Crystal record: Nb3Mo (P4/mmm)

Nb3Mo was built from Ti3Mo (Imma) by replacing Ti by Nb.

Method
The geometry is from r2SCAN (our DFT code, 500 eV cutoff) under symmetry constraints. Values from the hybrid HSE06 (our DFT code), PBEsol (VASP) and the machine-learned potential PET-OMAD-S follow a separate relaxation.

Computing times, on virtual CPUs of a shared AMD EPYC server
Method | k-points | One run
r2SCAN (our DFT code) | 9×9×9 | 53 s on 1 CPU
r2SCAN (VASP) | 9×9×9 | not given
PBEsol (VASP) | 9×9×9 | not given
r2SCAN+D3(BJ)-ATM+SOC (our DFT code) | 9×9×9 | 67 s on 2 CPUs
HSEsol (our DFT code) | 7×7×7 | 58 s on 8 CPUs
HSE06 (our DFT code) | 7×7×7 | 39 s on 8 CPUs
PET-OMAD-S | n/a | under 1 s on 1 CPU
One run is the wall time to compute the 8-atom cell from scratch, at fixed geometry with those k-points, plus any analysis of its bands, orbitals and charges, which differs between methods.

HSE06 tends to make a metal's bands too wide and its moments too large, so a GGA is often nearer to measurement. The density of states is a broadened average over interpolated bands, and can be 20% or more from the value at the Fermi level itself.

Structure
The crystal is tetragonal (P4/mmm). Its 8-atom cell in extended XYZ format, in Å:
8
Lattice="-3.2585 3.2585 3.2585 3.2585 -3.2585 3.2585 3.2585 3.2585 -3.2585" pbc="T T T"
Nb 0 1.629 0
Nb 0 4.888 0
Nb 1.629 3.258 1.629
Nb 1.629 0 1.629
Nb 1.629 3.258 -1.629
Nb -1.629 3.258 1.629
Mo 0 1.629 3.258
Mo 3.258 1.629 0

Properties
Formation energy (eV/atom): r2SCAN gives −0.056, HSE06 gives −0.042, PBEsol gives −0.059, PET-OMAD-S gives −0.045
Volume per atom (Å³): r2SCAN gives 17.30, HSE06 gives 17.11, PBEsol gives 16.83, PET-OMAD-S gives 16.89
Bulk modulus (GPa): PET-OMAD-S gives 171
Density of states within 0.4 eV of E_F (states/eV per atom): r2SCAN gives 1.10, HSE06 gives 0.99, PBEsol gives 1.10

It has no band gap in r2SCAN, and the states at the Fermi level are mainly Nb d. It has none in HSEsol or HSE06 either.

Stability
At 0 K, the hybrid HSEsol in our DFT code finds no imaginary vibration at the zone centre, though HSE06 finds it unstable against strain.